Relaxed structures: IrPtNi6Si8

Biaxial strain was applied to IrPtNi6Si8 in the (001) plane. Positive strain is tensile. Indices refer to the conventional cell of the ordered crystal (Pm). The atoms and the rest of the lattice relaxed, so that the only stress is the imposed one.

IrPtNi6Si8 (Pm), -2.4% biaxial strain in the (001) plane, relaxed in PBEsol (VASP):
{"group": "Pm", "cell": {"a": 5.073, "b": 3.308, "c": 11.701, "beta": 90.14}, "sites": [["Ir", "1a", 0.5061, 0, 0.1544], ["Ni", "1a", 0.0066, 0, 0.0946], ["Ni", "1a", 0.5053, 0, 0.6572], ["Ni", "1b", 0.4871, 0.5, 0.8473], ["Ni", "1b", 0.4942, 0.5, 0.3472], ["Ni", "1b", 0.987, 0.5, 0.9027], ["Ni", "1b", 0.996, 0.5, 0.402], ["Pt", "1a", 0.0055, 0, 0.5947], ["Si", "1a", 0.1779, 0, 0.2935], ["Si", "1a", 0.1859, 0, 0.7963], ["Si", "1a", 0.6779, 0, 0.4524], ["Si", "1a", 0.6814, 0, 0.9579], ["Si", "1b", 0.3125, 0.5, 0.0337], ["Si", "1b", 0.339, 0.5, 0.5343], ["Si", "1b", 0.8086, 0.5, 0.7184], ["Si", "1b", 0.8288, 0.5, 0.2133]]}

IrPtNi6Si8 (Pm), -1.2% biaxial strain in the (001) plane, relaxed in PBEsol (VASP):
{"group": "Pm", "cell": {"a": 5.135, "b": 3.348, "c": 11.549, "beta": 90.14}, "sites": [["Ir", "1a", 0.5065, 0, 0.1548], ["Ni", "1a", 0.007, 0, 0.0937], ["Ni", "1a", 0.5055, 0, 0.6578], ["Ni", "1b", 0.4872, 0.5, 0.8462], ["Ni", "1b", 0.4942, 0.5, 0.3474], ["Ni", "1b", 0.9874, 0.5, 0.9035], ["Ni", "1b", 0.996, 0.5, 0.4021], ["Pt", "1a", 0.0059, 0, 0.5944], ["Si", "1a", 0.177, 0, 0.294], ["Si", "1a", 0.1861, 0, 0.7978], ["Si", "1a", 0.6767, 0, 0.452], ["Si", "1a", 0.6811, 0, 0.9564], ["Si", "1b", 0.3137, 0.5, 0.0349], ["Si", "1b", 0.3381, 0.5, 0.5357], ["Si", "1b", 0.8095, 0.5, 0.7172], ["Si", "1b", 0.828, 0.5, 0.2119]]}

IrPtNi6Si8 (Pm), +1.2% biaxial strain in the (001) plane, relaxed in PBEsol (VASP):
{"group": "Pm", "cell": {"a": 5.26, "b": 3.43, "c": 11.267, "beta": 90.13}, "sites": [["Ir", "1a", 0.5072, 0, 0.1557], ["Ni", "1a", 0.0071, 0, 0.0923], ["Ni", "1a", 0.5053, 0, 0.6586], ["Ni", "1b", 0.4877, 0.5, 0.8445], ["Ni", "1b", 0.4953, 0.5, 0.3478], ["Ni", "1b", 0.9886, 0.5, 0.9049], ["Ni", "1b", 0.9969, 0.5, 0.4019], ["Pt", "1a", 0.0063, 0, 0.5939], ["Si", "1a", 0.1754, 0, 0.2948], ["Si", "1a", 0.1873, 0, 0.8008], ["Si", "1a", 0.6745, 0, 0.4513], ["Si", "1a", 0.6812, 0, 0.9535], ["Si", "1b", 0.3152, 0.5, 0.0373], ["Si", "1b", 0.3361, 0.5, 0.5386], ["Si", "1b", 0.81, 0.5, 0.7148], ["Si", "1b", 0.826, 0.5, 0.2092]]}

IrPtNi6Si8 (Pm), +2.4% biaxial strain in the (001) plane, relaxed in PBEsol (VASP):
{"group": "Pm", "cell": {"a": 5.322, "b": 3.47, "c": 11.119, "beta": 90.12}, "sites": [["Ir", "1a", 0.5073, 0, 0.1559], ["Ni", "1a", 0.0068, 0, 0.0917], ["Ni", "1a", 0.5049, 0, 0.6589], ["Ni", "1b", 0.4877, 0.5, 0.8435], ["Ni", "1b", 0.4962, 0.5, 0.3478], ["Ni", "1b", 0.989, 0.5, 0.9057], ["Ni", "1b", 0.9979, 0.5, 0.402], ["Pt", "1a", 0.0062, 0, 0.594], ["Si", "1a", 0.1749, 0, 0.2954], ["Si", "1a", 0.1879, 0, 0.8025], ["Si", "1a", 0.6739, 0, 0.4507], ["Si", "1a", 0.6817, 0, 0.9517], ["Si", "1b", 0.3154, 0.5, 0.0386], ["Si", "1b", 0.3353, 0.5, 0.5401], ["Si", "1b", 0.8099, 0.5, 0.7136], ["Si", "1b", 0.8253, 0.5, 0.2077]]}

IrPtNi6Si8 (Pm), +2.4% biaxial strain in the (001) plane, other dimensions held, relaxed in PBEsol (VASP):
{"group": "Pm", "cell": {"a": 5.322, "b": 3.47, "c": 11.407, "beta": 90.14}, "sites": [["Ir", "1a", 0.5055, 0, 0.1552], ["Ni", "1a", 0.0057, 0, 0.0932], ["Ni", "1a", 0.5037, 0, 0.6577], ["Ni", "1b", 0.4904, 0.5, 0.8455], ["Ni", "1b", 0.4966, 0.5, 0.3485], ["Ni", "1b", 0.9916, 0.5, 0.9039], ["Ni", "1b", 0.9982, 0.5, 0.4009], ["Pt", "1a", 0.0043, 0, 0.5944], ["Si", "1a", 0.1766, 0, 0.2941], ["Si", "1a", 0.1897, 0, 0.8001], ["Si", "1a", 0.6755, 0, 0.452], ["Si", "1a", 0.6828, 0, 0.9545], ["Si", "1b", 0.3152, 0.5, 0.0378], ["Si", "1b", 0.3327, 0.5, 0.5382], ["Si", "1b", 0.8094, 0.5, 0.7146], ["Si", "1b", 0.8222, 0.5, 0.2094]]}
